Computed properties of H4CaMgO4 (C2/m)

H4CaMgO4 was modelled from H2CdO2 (P-3m1) by replacing 50% of the Cd by Mg in an ordered pattern, then replacing Cd by Ca.

Method
PBE+D3(BJ): plane-wave DFT (VASP), gave the structure
HSE06@PBE: hybrid DFT (GPAW), at the PBE+D3(BJ) geometry
SevenNet-l3i5+D3(BJ): machine-learned potential, relaxed for itself

Computing times, on virtual CPUs of a shared Intel Xeon (Granite Rapids) server
Method | k-points | One run
PBE+D3(BJ) (VASP) | 7×7×7 | not given
r2SCAN+D3(BJ) (our DFT code) | 7×7×7 | 27 s on 1 CPU
HSE06@PBE (GPAW) | 4×4×4 | not given
SevenNet-l3i5+D3(BJ) | n/a | under 1 s on 1 CPU
One run is the wall time to compute the 10-atom cell from scratch, at fixed geometry with those k-points, plus any analysis of its bands, orbitals and charges, which differs between methods.

A machine-learned potential finds that this structure, once disturbed, distorts and gains at least 6 meV per atom.

Structure
data_H4CaMgO4
_symmetry_space_group_name_H-M 'C2/m'
_symmetry_Int_Tables_number 12
_cell_length_a 10.981
_cell_length_b 3.355
_cell_length_c 5.876
_cell_angle_alpha 90
_cell_angle_beta 121.1
_cell_angle_gamma 90
loop_
_atom_site_label
_atom_site_fract_x
_atom_site_fract_y
_atom_site_fract_z
H1 0.7773 0 0.077
H2 0.2838 0 0.6532
O1 0.1196 0 0.8103
O2 0.613 0 0.2553
Mg1 0 0 0
Ca1 0 0.5 0.5

Properties
Property | Method and value
Band gap (eV) | PBE+D3(BJ) gives 4.13, HSE06@PBE gives 5.91
Formation energy (eV/atom) | PBE+D3(BJ) gives −1.861, SevenNet-l3i5+D3(BJ) gives −1.845
Volume per atom (Å³) | PBE+D3(BJ) gives 9.27, SevenNet-l3i5+D3(BJ) gives 9.31
Bulk modulus (GPa) | PBE+D3(BJ) gives 48, SevenNet-l3i5+D3(BJ) gives 54
Harmonic-mean electron mass (m_e) | PBE+D3(BJ) gives 0.457
Harmonic-mean hole mass (m_e) | PBE+D3(BJ) gives 1.36

In PBE+D3(BJ) the gap is direct; the valence edge is mainly O p.

Stability
At 0 K, PBE+D3(BJ) finds it unstable, with imaginary vibration at the zone centre (down to 328i cm⁻¹).